Crystal record: MgZnNF (P-6m2)

The starting structure is that of ZnO (P6_3mc), with half of the Zn replaced by Mg and O replaced by equal parts of N and F in one ordered arrangement.

How was it computed?
Structure relaxed by PBEsol in the program VASP. Also run on that structure: the hybrid HSE06 (VASP). Relaxed separately: the machine-learned potential SevenNet-0 and PBE (Quantum ESPRESSO).

Computing times, on virtual CPUs of a shared server
Method | k-points | One run
PBEsol (VASP) | 10×10×7 | not given
PBE (Quantum ESPRESSO) | 10×10×7 | 2.1 min on 1 CPU
TPSS (Quantum ESPRESSO) | 10×10×7 | 8.1 min on 2 CPUs
HSE06 (VASP) | 6×6×4 | not given
SevenNet-0 | n/a | under 1 s on 1 CPU
One run is the wall time to compute the 4-atom cell from scratch, at fixed geometry with those k-points, plus any analysis of its bands, orbitals and charges, which differs between methods.

Where are the atoms?
Hexagonal, P-6m2 (No. 187), with a = 3.510 Å, c = 4.460 Å
N 1b (0, 0, 1/2)
F 1e (2/3, 1/3, 0)
Mg 1a (0, 0, 0)
Zn 1f (2/3, 1/3, 1/2)

Mg has 3 F at 2.03 and 2 N at 2.23 Å; Zn has 2 F at 2.23 and 3 N at 2.03 Å.

What does the calculation predict?
Band gap (eV): PBEsol gives 0.00, HSE06 gives 1.06, PBE gives 0.00
Formation energy (eV/atom): PBEsol gives −1.313, SevenNet-0 gives −1.234
Volume per atom (Å³): PBEsol gives 11.90, SevenNet-0 gives 12.43, PBE gives 12.34
Bulk modulus (GPa): PBEsol gives 119, SevenNet-0 gives 114
Shear modulus (GPa): PBEsol gives 45, SevenNet-0 gives 40
Highest TO phonon at Γ (cm⁻¹): PBEsol gives 431, SevenNet-0 gives 415, PBE gives 412

It has no band gap in PBEsol. Local-orbital PBE in the program CP2K has no result, as it failed a test of convergence.

What is known of its stability?
At 0 K, PBEsol finds no imaginary vibration at the zone centre, though SevenNet-0 finds it unstable, with imaginary vibration in a supercell of 32 atoms (down to 75i cm⁻¹).